Relaxed structures from a DFT study of interstitial Mo in BeO (P63mc)

They can include metastable forms and reference structures, such as a clean host or a free molecule. Learned potentials proposed many of the starting structures, and made any amorphous part.

A periodic cell (Be52MoO52), relaxed in DD-RSH-CAM:
105
Lattice="6.7271 6.991 0 -2.6908 9.3213 0 4.0363 2.3303 8.741" pbc="T T T"
Be 1.381 3.984 0.006
Be -0.026 6.218 0.005
Be 1.437 8.534 0.013
Be 0.135 10.936 0.037
Be 2.724 10.851 0.01
Be 5.373 10.899 0.009
Be 0.391 1.909 0.127
Be -0.852 8.705 0.135
Mo 6.638 6.938 0.635
O 2.646 6.224 1.646
O 4.02 3.863 1.652
O 1.39 3.978 1.655
O -0.013 6.239 1.651
O 1.449 8.546 1.66
O 4.068 8.53 1.659
O -0.982 8.701 1.672
O 7.051 8.788 1.665
O 0.139 10.935 1.672
O 2.744 10.867 1.662
O 5.401 10.901 1.654
O 4.003 13.209 1.661
O 5.159 6.094 1.902
Be 2.709 3.127 2.2
Be 3.898 5.366 2.238
Be 1.328 5.482 2.192
Be 0.104 7.769 2.227
Be 2.727 7.76 2.191
Be 1.418 10.099 2.201
Be 4.078 10.089 2.19
Be 6.776 10.203 2.219
Be 2.678 12.41 2.192
Be 5.364 12.462 2.186
Be 5.228 7.604 2.285
Be -1.197 10.179 2.261
Be 3.795 14.688 2.282
O 1.328 5.453 3.84
O 0.019 7.751 3.849
O 2.707 7.755 3.841
O 4.039 10.095 3.846
O 6.718 10.129 3.843
O 5.37 12.435 3.838
O 2.678 3.104 3.852
O 3.967 5.397 3.912
O 5.369 7.769 3.866
O 8.079 7.769 3.862
O 1.36 10.086 3.851
O 2.678 12.422 3.853
O 4.023 14.741 3.863
Be 6.713 8.562 4.338
Be 5.384 15.514 4.34
Be 1.329 3.903 4.364
Be 4.018 3.868 4.406
Be 2.666 6.209 4.402
Be 5.348 6.196 4.379
Be 1.356 8.522 4.367
Be 4.026 8.548 4.386
Be -0.002 10.867 4.365
Be 2.693 10.871 4.38
Be 5.375 10.886 4.371
Be 4.03 13.191 4.386
Be 6.719 13.2 4.38
O 2.675 6.212 6.043
O 5.372 6.212 6.022
O 1.336 8.5 5.984
O 4.01 8.545 6.025
O 9.366 8.513 5.984
O 6.683 8.551 5.982
O 2.677 10.864 6.043
O 5.367 10.877 6.014
O 8.039 10.895 5.98
O 4.032 13.191 6.025
O 6.715 13.192 6.025
O 5.36 15.498 5.987
O 4.027 3.87 6.06
Be 7.964 7.708 6.441
Be 2.634 3.116 6.494
Be 4.026 5.447 6.545
Be 5.35 7.775 6.54
Be 1.321 10.038 6.495
Be 4.036 10.093 6.542
Be 6.713 10.101 6.535
Be 4.021 14.742 6.544
Be 6.712 14.735 6.548
Be 2.668 7.764 6.564
Be 2.692 12.42 6.559
Be 5.385 12.418 6.556
Be 8.063 12.423 6.561
O 9.147 9.964 8.027
O 7.803 16.904 8.031
O 7.885 7.668 8.11
Be 9.185 8.415 8.121
O 6.718 5.442 8.205
O 4.064 5.546 8.186
O 2.658 7.788 8.213
O 5.345 7.8 8.189
O 4.125 10.081 8.182
O 6.708 10.089 8.188
O 5.428 12.41 8.216
O 8.093 12.411 8.212
O 2.849 12.511 8.218
O 6.683 14.694 8.205
Be 6.675 8.552 8.731
Be 8.066 10.836 8.725
Be 5.359 15.506 8.738
Be 8.003 15.521 8.726

A periodic cell (Be52MoO52), relaxed in r2SCAN with forces of up to 0.12 eV/Å left:
105
Lattice="6.7271 6.991 0 -2.6908 9.3213 0 4.0363 2.3303 8.741" pbc="T T T"
Be 1.381 3.983 0.006
Be -0.027 6.213 0.005
Be 1.436 8.534 0.015
Be 0.132 10.934 0.04
Be 2.724 10.85 0.013
Be 5.371 10.901 0.009
Be 1.325 13.176 0.002
Be 0.374 1.916 0.116
Be -0.853 8.685 0.124
Mo 6.639 6.937 0.636
O 2.641 6.226 1.645
O 4.019 3.856 1.652
O 1.388 3.977 1.655
O -0.017 6.237 1.65
O 1.451 8.545 1.662
O 4.077 8.536 1.657
O -0.985 8.69 1.673
O 7.04 8.791 1.667
O 0.132 10.929 1.675
O 2.744 10.868 1.663
O 5.398 10.904 1.654
O 4.008 13.213 1.659
O 5.147 6.088 1.878
Be 2.703 3.123 2.2
Be 3.891 5.361 2.232
Be 1.325 5.483 2.192
Be 0.106 7.762 2.229
Be 2.737 7.76 2.191
Be 1.416 10.097 2.202
Be 4.079 10.09 2.192
Be 6.767 10.209 2.221
Be 2.681 12.414 2.192
Be 5.362 12.464 2.188
Be 5.253 7.608 2.279
Be -1.208 10.171 2.269
Be 3.809 14.706 2.276
O 1.329 5.453 3.838
O 0.02 7.749 3.85
O 2.707 7.755 3.838
O 4.039 10.096 3.847
O 6.717 10.129 3.844
O 5.37 12.436 3.84
O 2.676 3.103 3.852
O 3.968 5.397 3.909
O 5.372 7.77 3.868
O 8.078 7.769 3.867
O 1.358 10.086 3.851
O 2.677 12.421 3.852
O 4.026 14.743 3.865
Be 6.713 8.563 4.34
Be 5.384 15.514 4.341
Be 1.329 3.904 4.363
Be 4.02 3.867 4.404
Be 2.667 6.211 4.401
Be 5.349 6.197 4.375
Be 1.357 8.521 4.367
Be 4.027 8.546 4.384
Be -0.001 10.867 4.369
Be 2.693 10.87 4.379
Be 5.374 10.886 4.373
Be 4.029 13.192 4.385
Be 6.718 13.2 4.383
O 2.673 6.213 6.041
O 5.373 6.212 6.019
O 1.335 8.498 5.984
O 4.009 8.543 6.023
O 9.369 8.515 5.992
O 6.682 8.554 5.984
O 2.678 10.866 6.042
O 5.367 10.879 6.014
O 8.038 10.897 5.98
O 4.032 13.191 6.025
O 6.715 13.191 6.027
O 5.361 15.495 5.989
O 4.029 3.87 6.06
Be 7.961 7.705 6.439
Be 2.639 3.124 6.491
Be 4.024 5.449 6.541
Be 5.35 7.774 6.541
Be 1.331 10.038 6.492
Be 4.037 10.091 6.539
Be 6.715 10.103 6.54
Be 4.019 14.741 6.548
Be 2.668 7.764 6.565
Be 2.692 12.42 6.561
Be 5.383 12.419 6.56
Be 8.062 12.423 6.565
Be 6.713 14.735 6.554
O 9.155 9.975 8.03
O 7.813 16.901 8.033
O 7.882 7.666 8.114
Be 9.185 8.415 8.109
O 6.715 5.441 8.207
O 4.057 5.553 8.179
O 2.659 7.788 8.214
O 5.345 7.8 8.188
O 4.129 10.07 8.174
O 6.71 10.09 8.191
O 5.426 12.41 8.218
O 8.094 12.413 8.215
O 2.846 12.508 8.214
O 6.683 14.695 8.21
Be 6.675 8.555 8.735
Be 8.07 10.844 8.733
Be 8.01 15.519 8.734

A periodic cell (Be52MoO52, charge -1, net moment 1 μB), relaxed in r2SCAN with forces of up to 0.18 eV/Å left:
105
Lattice="6.7271 6.991 0 -2.6908 9.3213 0 4.0363 2.3303 8.741" pbc="T T T"
Be 1.45 8.55 0.04
Be -0.964 8.696 0.034
Be 0.046 10.941 0.001
Be 2.698 10.88 0.005
O 4.964 6.355 1.441
O -0.585 8.98 1.529
Mo 4.27 15.304 1.514
O 1.337 3.885 1.637
O 4.051 3.945 1.631
O 0.011 6.15 1.61
O 2.595 6.206 1.639
O 6.803 8.46 1.619
O 1.631 8.607 1.593
O 4.108 8.604 1.642
O 5.412 10.829 1.617
O 2.724 10.898 1.65
O 0.132 11.085 1.645
O 3.99 13.055 1.636
Be 5.42 12.348 2.041
Be 1.397 10.07 2.14
Be 6.748 10.062 2.145
Be 2.726 3.212 2.175
Be 1.315 5.446 2.169
Be 3.948 5.465 2.152
Be 5.346 7.736 2.176
Be 2.75 7.769 2.163
Be 4.037 10.103 2.167
Be -1.117 10.261 2.226
Be 2.638 12.407 2.174
Be -0.325 7.648 2.275
Be 4.495 13.958 2.955
O 2.683 3.148 3.828
O 1.314 5.438 3.83
O 4.011 5.442 3.824
O 5.381 7.742 3.827
O 2.717 7.756 3.828
O 8.098 7.809 3.842
O 1.341 10.09 3.818
O 4.034 10.1 3.829
O 6.712 10.101 3.793
O 5.311 12.49 3.8
O 0.027 7.749 3.882
O 2.653 12.4 3.867
O 3.956 14.611 4.234
Be 1.357 8.533 4.332
Be 6.718 8.538 4.338
Be 5.369 10.866 4.34
Be 5.368 15.536 4.343
Be 1.329 3.894 4.35
Be 4.015 3.902 4.369
Be 2.674 6.218 4.359
Be 5.343 6.196 4.401
Be 4.038 8.533 4.357
Be 2.663 10.84 4.37
Be 0.014 10.902 4.359
Be 6.729 13.214 4.392
Be 3.917 13.074 4.622
O 4.04 3.897 6.006
O 2.677 6.211 6.011
O 1.339 8.526 5.978
O 4.023 8.546 5.994
O 6.693 8.553 5.971
O 9.384 8.58 5.964
O 2.67 10.858 6.025
O 5.393 10.882 5.973
O 8.06 10.889 5.985
O 6.709 13.195 6.019
O 5.388 15.549 6.018
O 5.34 6.234 6.057
O 4.035 13.128 6.146
Be 2.681 3.127 6.509
Be 2.673 7.777 6.53
Be 8.033 7.771 6.502
Be 1.281 10.081 6.526
Be 4.048 10.094 6.521
Be 6.732 10.093 6.528
Be 8.061 12.432 6.544
Be 4.028 14.77 6.542
Be 6.716 14.766 6.548
Be 4.023 5.444 6.565
Be 5.356 7.778 6.553
Be 2.661 12.4 6.595
Be 5.401 12.401 6.603
O 7.75 16.991 8.05
O 7.929 7.757 8.112
O 4.166 10.095 8.122
O 9.416 10.135 8.124
O 4.027 5.429 8.203
O 6.719 5.471 8.184
O 2.669 7.778 8.175
O 5.336 7.774 8.184
O 6.779 10.093 8.159
O 5.409 12.432 8.217
O 8.074 12.436 8.186
O 2.742 12.498 8.168
O 6.689 14.724 8.191
Be 9.225 8.565 8.58
Be 4.06 3.839 8.709
Be 5.369 6.228 8.72
Be 6.667 8.55 8.725
Be 4.007 8.586 8.716
Be 8.097 10.885 8.734
Be 9.416 13.199 8.7
Be 5.368 15.561 8.702
Be 8.039 15.564 8.676

A periodic cell (Be52MoO52, charge -3, net moment 1 μB), relaxed in r2SCAN:
105
Lattice="6.7271 6.991 0 -2.6908 9.3213 0 4.0363 2.3303 8.741" pbc="T T T"
Be -0.004 1.533 0.019
Be 5.399 6.127 0.007
Be 0.031 6.193 0.041
Be -1.336 8.509 0.037
Be 2.696 10.85 0.047
Be -0.012 10.882 0.037
Be 5.38 10.863 0.03
Be 4.023 8.548 0.057
Be 1.324 8.563 0.115
Be 1.36 13.131 0.111
Be 4.049 13.17 0.068
O 1.421 3.905 1.602
O 5.415 6.102 1.595
O 5.381 10.871 1.644
O 0.013 6.196 1.705
O -1.344 8.501 1.667
O 1.326 8.546 1.743
O 6.731 8.515 1.677
O 4.038 8.559 1.659
O 0.003 10.872 1.664
O 2.673 10.871 1.659
O 1.362 13.147 1.72
O 4.049 13.165 1.71
O 2.735 6.226 1.842
Be 5.306 7.631 2.047
Be 6.792 10.177 2.08
Be 2.7 3.095 2.217
Be 4.019 5.42 2.211
Be 1.42 5.469 2.195
Be 2.718 7.735 2.249
Be -1.304 10.05 2.199
Be 1.35 10.086 2.235
Be 4.017 10.103 2.203
Be 4.048 14.721 2.228
Be 0.006 7.737 2.256
Be 2.7 12.403 2.252
Be 5.407 12.394 2.261
O 5.256 7.465 3.553
O 6.888 10.261 3.599
O 2.738 3.09 3.85
Be 6.268 8.646 3.79
O 3.883 10.203 3.753
O 5.559 16.981 3.751
O 4.032 5.361 3.892
O 1.377 5.46 3.875
O 0.022 7.717 3.888
O 2.701 7.789 3.921
O 1.366 10.084 3.867
O 2.685 12.438 3.889
O 5.391 12.41 3.894
O 4.068 14.708 3.866
Be 1.392 3.916 4.348
Be 4.038 3.865 4.426
Be 2.72 6.226 4.386
Be 5.392 6.155 4.374
Be 1.359 8.517 4.417
Be 0.04 10.84 4.374
Be 2.667 10.887 4.4
Be 4.058 13.173 4.418
Be 6.739 13.16 4.413
Be 5.385 15.538 4.433
Be 4.081 8.61 4.51
Be 5.369 10.709 4.496
O 5.446 9.211 4.886
Mo 7.306 8.759 5.608
O 5.321 6.149 6.027
O 8.133 10.939 6.029
O 6.821 17.824 6.039
O 4.022 3.845 6.081
O 2.686 6.202 6.069
O 1.321 8.498 6.078
O 2.691 10.853 6.063
O 3.979 13.214 6.068
O 6.76 13.151 6.077
O 5.459 15.266 6.085
O 3.874 8.5 6.211
O 5.28 11.063 6.188
Be 5.428 7.793 6.545
Be 4.018 5.414 6.578
Be 2.649 7.726 6.649
Be 9.384 10.04 6.605
Be 1.374 10.052 6.582
Be 4.056 10.067 6.628
Be 2.676 12.396 6.586
Be 8.099 12.412 6.583
Be 5.335 12.516 6.637
Be 6.783 14.649 6.619
Be 3.992 14.761 6.567
Be 8.096 7.337 6.801
Be 6.575 10.337 6.778
Be 6.787 8.583 7.863
O 4.036 5.412 8.243
O 6.728 5.42 8.231
O 5.344 7.746 8.243
O 2.684 12.406 8.248
O 8.089 12.423 8.238
O 8.116 17.041 8.229
O 8.18 7.61 8.343
O 2.671 7.738 8.293
O 4.042 10.096 8.294
O 9.411 10.056 8.257
O 5.361 12.473 8.286
O 6.761 14.706 8.274
O 6.698 10.25 8.37
Be 5.423 6.253 8.735
